Relaxed structures: InAl2N3

Biaxial strain was applied to InAl2N3 in the (0001) plane. Positive strain is tensile. Indices refer to the conventional cell of the ordered crystal (P3m1). The atoms and the rest of the lattice relaxed, so that the only stress is the imposed one.

InAl2N3 (P3m1), -4.5% biaxial strain in the (0001) plane, relaxed in PBEsol (VASP):
{"group": "P3m1", "cell": {"a": 3.084, "c": 8.187}, "sites": [["Al", "1b", "1/3", "2/3", 0.6583], ["Al", "1c", "2/3", "1/3", 0.3487], ["In", "1a", 0, 0, 0.0094], ["N", "1a", 0, 0, 0.2717], ["N", "1b", "1/3", "2/3", 0.8837], ["N", "1c", "2/3", "1/3", 0.5782]]}

InAl2N3 (P3m1), -4.5% biaxial strain in the (0001) plane, other dimensions held, relaxed in PBEsol (VASP):
{"group": "P3m1", "cell": {"a": 3.084, "c": 8.018}, "sites": [["Al", "1b", "1/3", "2/3", 0.6572], ["Al", "1c", "2/3", "1/3", 0.3479], ["In", "1a", 0, 0, 0.0087], ["N", "1a", 0, 0, 0.2727], ["N", "1b", "1/3", "2/3", 0.8844], ["N", "1c", "2/3", "1/3", 0.5792]]}
